Relaxed structures: TiTaW6

Biaxial strain was applied to TiTaW6 in the (001) plane. Positive strain is tensile. Indices refer to the conventional cell of the ordered crystal (Pmmm). On the tetragonal axes of the simpler crystal in which Ti and Ta aren't told apart, (001) is of the type {001}. The atoms and the rest of the lattice relaxed, so that the only stress is the imposed one.

TiTaW6 (Pmmm), relaxed in PBEsol (GPAW):
{"group": "Pmmm", "cell": {"a": 3.163, "b": 6.314, "c": 6.344}, "sites": [["Ta", "1b", 0.5, 0, 0], ["Ti", "1f", 0.5, 0.5, 0], ["W", "1d", 0.5, 0, 0.5], ["W", "1h", 0.5, 0.5, 0.5], ["W", "4u", 0, 0.2516, 0.2537]]}

TiTaW6 (Pmmm), -0.8% biaxial strain in the (001) plane, relaxed in r2SCAN (VASP):
{"group": "Pmmm", "cell": {"a": 3.157, "b": 6.299, "c": 6.44}, "sites": [["Ta", "1b", 0.5, 0, 0], ["Ti", "1f", 0.5, 0.5, 0], ["W", "1d", 0.5, 0, 0.5], ["W", "1h", 0.5, 0.5, 0.5], ["W", "4u", 0, 0.2514, 0.2547]]}

TiTaW6 (Pmmm), -0.8% biaxial strain in the (001) plane, relaxed in PBEsol (GPAW):
{"group": "Pmmm", "cell": {"a": 3.138, "b": 6.263, "c": 6.392}, "sites": [["Ta", "1b", 0.5, 0, 0], ["Ti", "1f", 0.5, 0.5, 0], ["W", "1d", 0.5, 0, 0.5], ["W", "1h", 0.5, 0.5, 0.5], ["W", "4u", 0, 0.2517, 0.2538]]}

TiTaW6 (Pmmm), +0.8% biaxial strain in the (001) plane, relaxed in r2SCAN (VASP):
{"group": "Pmmm", "cell": {"a": 3.208, "b": 6.347, "c": 6.401}, "sites": [["Ta", "1b", 0.5, 0, 0], ["Ti", "1d", 0.5, 0, 0.5], ["W", "1f", 0.5, 0.5, 0], ["W", "1h", 0.5, 0.5, 0.5], ["W", "4u", 0, 0.2544, 0.2511]]}

TiTaW6 (Pmmm), +0.8% biaxial strain in the (001) plane, relaxed in PBEsol (GPAW):
{"group": "Pmmm", "cell": {"a": 3.188, "b": 6.301, "c": 6.364}, "sites": [["Ta", "1b", 0.5, 0, 0], ["Ti", "1d", 0.5, 0, 0.5], ["W", "1f", 0.5, 0.5, 0], ["W", "1h", 0.5, 0.5, 0.5], ["W", "4u", 0, 0.2536, 0.2514]]}

TiTaW6 (Pmmm), +1.6% biaxial strain in the (001) plane, relaxed in r2SCAN (VASP):
{"group": "Pmmm", "cell": {"a": 3.233, "b": 6.307, "c": 6.452}, "sites": [["Ta", "1b", 0.5, 0, 0], ["Ti", "1d", 0.5, 0, 0.5], ["W", "1f", 0.5, 0.5, 0], ["W", "1h", 0.5, 0.5, 0.5], ["W", "4u", 0, 0.2543, 0.2509]]}

TiTaW6 (Pmmm), +1.6% biaxial strain in the (001) plane, relaxed in PBEsol (GPAW):
{"group": "Pmmm", "cell": {"a": 3.213, "b": 6.262, "c": 6.415}, "sites": [["Ta", "1b", 0.5, 0, 0], ["Ti", "1d", 0.5, 0, 0.5], ["W", "1f", 0.5, 0.5, 0], ["W", "1h", 0.5, 0.5, 0.5], ["W", "4u", 0, 0.2535, 0.2513]]}

TiTaW6 (Pmmm), +1.6% biaxial strain in the (001) plane, other dimensions held, relaxed in r2SCAN (VASP):
{"group": "Pmmm", "cell": {"a": 3.233, "b": 6.391, "c": 6.452}, "sites": [["Ta", "1b", 0.5, 0, 0], ["Ti", "1d", 0.5, 0, 0.5], ["W", "1f", 0.5, 0.5, 0], ["W", "1h", 0.5, 0.5, 0.5], ["W", "4u", 0, 0.2551, 0.2508]]}

TiTaW6 (Pmmm), +1.6% biaxial strain in the (001) plane, other dimensions held, relaxed in PBEsol (GPAW):
{"group": "Pmmm", "cell": {"a": 3.213, "b": 6.344, "c": 6.415}, "sites": [["Ta", "1b", 0.5, 0, 0], ["Ti", "1d", 0.5, 0, 0.5], ["W", "1f", 0.5, 0.5, 0], ["W", "1h", 0.5, 0.5, 0.5], ["W", "4u", 0, 0.2542, 0.2512]]}
